Relaxed structures: Rb2MnHgCl6

One point defect at a time was put into Rb2MnHgCl6: Cl vacancy; Rb vacancy. The perfect cell has 30 atoms. Its lattice was held, and the atoms relaxed.

Rb2MnHgCl6 (R-3), spin-polarized, not the ground state, relaxed in r2SCAN:
{"group": "R-3", "cell": {"a": 7.324, "c": 17.645}, "sites": [["Cl", "18f", 0.0113, 0.4638, 0.2479], ["Hg", "3a", 0, 0, 0], ["Mn", "3b", 0, 0, 0.5], ["Rb", "6c", 0, 0, 0.2502]]}

Rb2MnHgCl6 (R-3), spin-polarized, not the ground state, relaxed in r2SCAN+rVV10:
{"group": "R-3", "cell": {"a": 7.28, "c": 17.452}, "sites": [["Cl", "18f", 0.0115, 0.461, 0.248], ["Hg", "3a", 0, 0, 0], ["Mn", "3b", 0, 0, 0.5], ["Rb", "6c", 0, 0, 0.2501]]}

A neutral Cl vacancy in Rb2MnHgCl6 (R-3), 30-atom cell, spin-polarized, not the ground state, relaxed in r2SCAN:
29
Lattice="-3.662 -6.3427 0 7.3239 0 0 0 0 17.6449" pbc="T T T"
Hg 0.009 -0.107 0.033
Cl 5.457 -0.9 1.346
Rb 0.045 -4.387 1.486
Cl 3.925 -4.125 1.559
Cl 1.855 -1.383 1.664
Mn 3.589 -2.306 3.132
Cl -1.491 -3.155 4.218
Rb -0.043 -0.134 4.231
Cl 3.764 -0.274 4.404
Cl 2.112 -3.465 4.655
Hg -0.211 -4.283 6.058
Cl -2.55 -5.301 7.01
Rb 3.313 -2.188 7.488
Cl -0.565 -2.024 7.699
Cl 1.155 -5.408 7.778
Mn 3.62 -6.286 8.904
Cl 3.425 -4.34 10.239
Cl 1.723 -0.908 10.186
Rb 0.131 -3.906 10.557
Hg 5.008 -1.18 10.709
Rb -3.419 -6.12 13.12
Cl 0.166 -5.951 13.255
Cl -1.6 -3.215 13.397
Cl 1.864 -2.835 13.407
Mn 0.191 -4.067 14.549
Cl 1.653 -5.154 15.999
Cl -1.966 -5.704 16.145
Rb 3.669 -2.177 16.108
Cl -0.274 -2.574 16.266

A neutral Cl vacancy in Rb2MnHgCl6 (R-3), 30-atom cell, spin-polarized, not the ground state, relaxed in PBEsol:
29
Lattice="-3.6217 -6.273 0 7.2435 0 0 0 0 17.4169" pbc="T T T"
Hg 0 -0.108 0.014
Cl 5.378 -0.888 1.344
Rb 0.04 -4.332 1.454
Cl 3.891 -4.061 1.546
Cl 1.83 -1.373 1.644
Mn 3.539 -2.28 3.08
Cl -1.493 -3.128 4.175
Rb -0.056 -0.128 4.156
Cl 3.731 -0.298 4.338
Cl 2.089 -3.425 4.573
Hg -0.228 -4.249 5.993
Cl -2.553 -5.293 6.942
Rb 3.277 -2.185 7.382
Cl 1.146 -5.352 7.69
Cl -0.599 -2.009 7.66
Mn 3.563 -6.25 8.819
Cl 1.718 -0.905 10.049
Cl 3.389 -4.323 10.106
Rb 0.143 -3.847 10.431
Hg 4.984 -1.109 10.569
Rb -3.345 -6.044 12.965
Cl 0.178 -5.886 13.068
Cl -1.576 -3.163 13.199
Cl 1.847 -2.795 13.224
Mn 0.196 -4.012 14.346
Cl 1.645 -5.081 15.789
Cl -1.916 -5.616 15.933
Rb 3.635 -2.143 15.889
Cl -0.278 -2.54 16.053

A neutral Cl vacancy in Rb2MnHgCl6 (R-3), 30-atom cell, spin-polarized, not the ground state, relaxed in r2SCAN+rVV10:
29
Lattice="-3.6398 -6.3043 0 7.2796 0 0 0 0 17.4515" pbc="T T T"
Hg -0.027 -0.12 0.04
Cl 5.315 -0.944 1.32
Rb -0.021 -4.367 1.453
Cl 3.752 -4.132 1.519
Cl 1.769 -1.353 1.691
Mn 3.593 -2.249 3.072
Cl -1.565 -3.098 4.126
Rb 7.205 -0.121 4.249
Cl 3.686 -0.201 4.384
Cl 2.069 -3.4 4.628
Hg -0.136 -4.244 5.991
Cl -2.419 -5.23 6.967
Rb 3.335 -2.151 7.41
Cl -0.416 -2.046 7.536
Cl 1.305 -5.462 7.727
Mn 3.59 -6.203 8.819
Cl 1.711 -0.89 10.086
Cl 3.487 -4.24 10.162
Rb 0.138 -3.922 10.409
Hg 5.022 -1.2 10.588
Rb -3.417 -6.103 13.005
Cl 0.148 -5.963 13.089
Cl -1.614 -3.206 13.227
Cl 1.849 -2.853 13.227
Mn 0.173 -4.071 14.376
Cl 1.651 -5.151 15.825
Rb 3.627 -2.181 15.921
Cl -1.93 -5.65 15.983
Cl -0.255 -2.536 16.081

A neutral Rb vacancy in Rb2MnHgCl6 (R-3), 30-atom cell, spin-polarized, not the ground state, relaxed in r2SCAN:
29
Lattice="-3.662 -6.3427 0 7.3239 0 0 0 0 17.6449" pbc="T T T"
Hg 0 0 0.151
Cl 3.941 -4.074 1.45
Cl 1.825 -1.376 1.45
Cl 5.22 -0.892 1.45
Rb 0 -4.228 1.605
Mn 3.662 -2.114 2.99
Cl 2.078 -3.404 4.339
Cl 5.571 -2.841 4.339
Cl 3.337 -0.097 4.339
Hg 0 -4.228 5.783
Rb 3.662 -2.114 7.189
Cl 1.746 -5.487 7.455
Cl -1.963 -5.111 7.455
Cl 0.217 -2.087 7.455
Mn 0 0 8.729
Rb 0 -4.228 10.238
Cl 3.453 -4.325 10.263
Cl 5.681 -1.19 10.263
Cl 1.852 -0.828 10.263
Hg 3.662 -2.114 11.734
Cl 0.204 -6.265 13.29
Cl -1.866 -3.387 13.29
Cl 1.661 -3.033 13.29
Rb 0 0 13.253
Mn 0 -4.228 14.751
Cl -1.671 -5.434 16.138
Cl 1.88 -5.073 16.138
Cl -0.208 -2.178 16.138
Rb 3.662 -2.114 16.203

A neutral Rb vacancy in Rb2MnHgCl6 (R-3), 30-atom cell, spin-polarized, not the ground state, relaxed in PBEsol:
29
Lattice="-3.6217 -6.273 0 7.2435 0 0 0 0 17.4169" pbc="T T T"
Hg 0 0 0.156
Cl 3.923 -4.01 1.432
Cl 1.809 -1.393 1.432
Cl 5.133 -0.87 1.432
Rb 0 -4.182 1.593
Mn 3.622 -2.091 2.947
Cl 2.083 -3.378 4.272
Cl 5.506 -2.78 4.272
Cl 3.277 -0.115 4.272
Hg 0 -4.182 5.702
Rb 3.622 -2.091 7.078
Cl 1.735 -5.446 7.37
Cl -1.962 -5.052 7.37
Cl 0.227 -2.048 7.37
Mn 0 0 8.626
Cl 3.398 -4.295 10.128
Rb 0 -4.182 10.098
Cl 5.642 -1.183 10.128
Cl 1.825 -0.795 10.128
Hg 3.622 -2.091 11.584
Cl 0.218 -6.179 13.129
Cl -1.839 -3.372 13.129
Cl 1.621 -2.995 13.129
Rb 0 0 13.082
Mn 0 -4.182 14.561
Cl -1.632 -5.378 15.922
Cl 1.852 -4.998 15.922
Cl -0.219 -2.17 15.922
Rb 3.622 -2.091 15.997

A neutral Rb vacancy in Rb2MnHgCl6 (R-3), 30-atom cell, spin-polarized, not the ground state, relaxed in r2SCAN+rVV10:
29
Lattice="-3.6398 -6.3043 0 7.2796 0 0 0 0 17.4515" pbc="T T T"
Hg 0 0 0.162
Cl 3.95 -4.043 1.433
Cl 1.803 -1.399 1.433
Cl 5.167 -0.862 1.433
Rb 0 -4.203 1.572
Mn 3.64 -2.101 2.965
Cl 2.103 -3.441 4.297
Cl 5.569 -2.762 4.297
Cl 3.248 -0.101 4.297
Hg 0 -4.203 5.706
Rb 3.64 -2.101 7.137
Cl 1.72 -5.477 7.365
Cl -1.964 -5.055 7.365
Cl 0.244 -2.076 7.365
Mn 0 0 8.626
Cl 3.408 -4.302 10.148
Rb 0 -4.203 10.134
Cl 5.661 -1.202 10.148
Cl 1.85 -0.801 10.148
Hg 3.64 -2.101 11.603
Cl 0.226 -6.226 13.141
Cl -1.865 -3.387 13.141
Cl 1.639 -2.996 13.141
Rb 0 0 13.111
Mn 0 -4.203 14.593
Cl -1.652 -5.422 15.968
Cl 1.882 -5.024 15.968
Cl -0.23 -2.162 15.968
Rb 3.64 -2.101 16.011
